Relaxed structures: GaBiO4

In GaBiO4, every O atom was replaced by S or Se. Each began in the structure of GaBiO4, and the atoms and the lattice relaxed within its symmetry.

GaBiO4 (Cmmm), relaxed in PBEsol (VASP):
{"group": "Cmmm", "cell": {"a": 6.572, "b": 6.709, "c": 3.233}, "sites": [["Bi", "2a", 0, 0, 0], ["Ga", "2c", 0, 0.5, 0.5], ["O", "4g", 0.183, 0.5, 0], ["O", "4j", 0, 0.2057, 0.5]]}

GaBiO4 (Cmmm), relaxed in TPSS (VASP):
{"group": "Cmmm", "cell": {"a": 6.624, "b": 6.757, "c": 3.257}, "sites": [["Bi", "2a", 0, 0, 0], ["Ga", "2c", 0, 0.5, 0.5], ["O", "4g", 0.1822, 0.5, 0], ["O", "4j", 0, 0.206, 0.5]]}

GaBiO4 (Cmmm), relaxed in SCAN+rVV10 (VASP):
{"group": "Cmmm", "cell": {"a": 6.55, "b": 6.673, "c": 3.22}, "sites": [["Bi", "2a", 0, 0, 0], ["Ga", "2c", 0, 0.5, 0.5], ["O", "4g", 0.1839, 0.5, 0], ["O", "4j", 0, 0.206, 0.5]]}

GaBiO4 (Cmmm), relaxed in WC (SIESTA):
{"group": "Cmmm", "cell": {"a": 6.613, "b": 6.724, "c": 3.282}, "sites": [["Bi", "2a", 0, 0, 0], ["Ga", "2c", 0, 0.5, 0.5], ["O", "4g", 0.1802, 0.5, 0], ["O", "4j", 0, 0.2066, 0.5]]}

GaBiS4 (Cmmm), unstable to distortion according to a learned potential, relaxed in PBEsol (VASP):
{"group": "Cmmm", "cell": {"a": 8.221, "b": 8.295, "c": 3.998}, "sites": [["Bi", "2a", 0, 0, 0], ["Ga", "2c", 0, 0.5, 0.5], ["S", "4g", 0.1725, 0.5, 0], ["S", "4j", 0, 0.2141, 0.5]]}

GaBiS4 (Cmmm), unstable to distortion according to a learned potential, relaxed in TPSS (VASP):
{"group": "Cmmm", "cell": {"a": 8.316, "b": 8.356, "c": 4.052}, "sites": [["Bi", "2a", 0, 0, 0], ["Ga", "2c", 0, 0.5, 0.5], ["S", "4g", 0.1725, 0.5, 0], ["S", "4j", 0, 0.2135, 0.5]]}

GaBiS4 (Cmmm), unstable to distortion according to a learned potential, relaxed in SCAN+rVV10 (VASP):
{"group": "Cmmm", "cell": {"a": 8.258, "b": 8.35, "c": 3.967}, "sites": [["Bi", "2a", 0, 0, 0], ["Ga", "2c", 0, 0.5, 0.5], ["S", "4g", 0.1741, 0.5, 0], ["S", "4j", 0, 0.2139, 0.5]]}

GaBiS4 (Cmmm), unstable to distortion according to a learned potential, relaxed in WC (SIESTA):
{"group": "Cmmm", "cell": {"a": 8.337, "b": 8.383, "c": 4.028}, "sites": [["Bi", "2a", 0, 0, 0], ["Ga", "2c", 0, 0.5, 0.5], ["S", "4g", 0.1726, 0.5, 0], ["S", "4j", 0, 0.2151, 0.5]]}

GaBiSe4 (Cmmm), unstable to distortion according to a learned potential, relaxed in r2SCAN (VASP):
{"group": "Cmmm", "cell": {"a": 8.864, "b": 8.895, "c": 4.148}, "sites": [["Bi", "2a", 0, 0, 0], ["Ga", "2c", 0, 0.5, 0.5], ["Se", "4g", 0.1761, 0.5, 0], ["Se", "4j", 0, 0.2164, 0.5]]}

GaBiSe4 (Cmmm), unstable to distortion according to a learned potential, relaxed in PBEsol (VASP):
{"group": "Cmmm", "cell": {"a": 8.773, "b": 8.825, "c": 4.156}, "sites": [["Bi", "2a", 0, 0, 0], ["Ga", "2c", 0, 0.5, 0.5], ["Se", "4g", 0.1742, 0.5, 0], ["Se", "4j", 0, 0.2173, 0.5]]}

GaBiSe4 (Cmmm), unstable to distortion according to a learned potential, relaxed in TPSS (VASP):
{"group": "Cmmm", "cell": {"a": 8.852, "b": 8.853, "c": 4.246}, "sites": [["Bi", "2a", 0, 0, 0], ["Ga", "2c", 0, 0.5, 0.5], ["Se", "4g", 0.173, 0.5, 0], ["Se", "4j", 0, 0.2163, 0.5]]}

GaBiSe4 (Cmmm), unstable to distortion according to a learned potential, relaxed in SCAN+rVV10 (VASP) (doubtful: it relaxed to a cell whose proportions differ from the given one's by over 8%):
{"group": "Cmmm", "cell": {"a": 8.563, "b": 8.599, "c": 4.359}, "sites": [["Bi", "2a", 0, 0, 0], ["Ga", "2c", 0, 0.5, 0.5], ["Se", "4g", 0.1671, 0.5, 0], ["Se", "4j", 0, 0.2133, 0.5]]}

GaBiSe4 (Cmmm), unstable to distortion according to a learned potential, relaxed in WC (SIESTA):
{"group": "Cmmm", "cell": {"a": 8.948, "b": 8.994, "c": 4.121}, "sites": [["Bi", "2a", 0, 0, 0], ["Ga", "2c", 0, 0.5, 0.5], ["Se", "4g", 0.1775, 0.5, 0], ["Se", "4j", 0, 0.2187, 0.5]]}
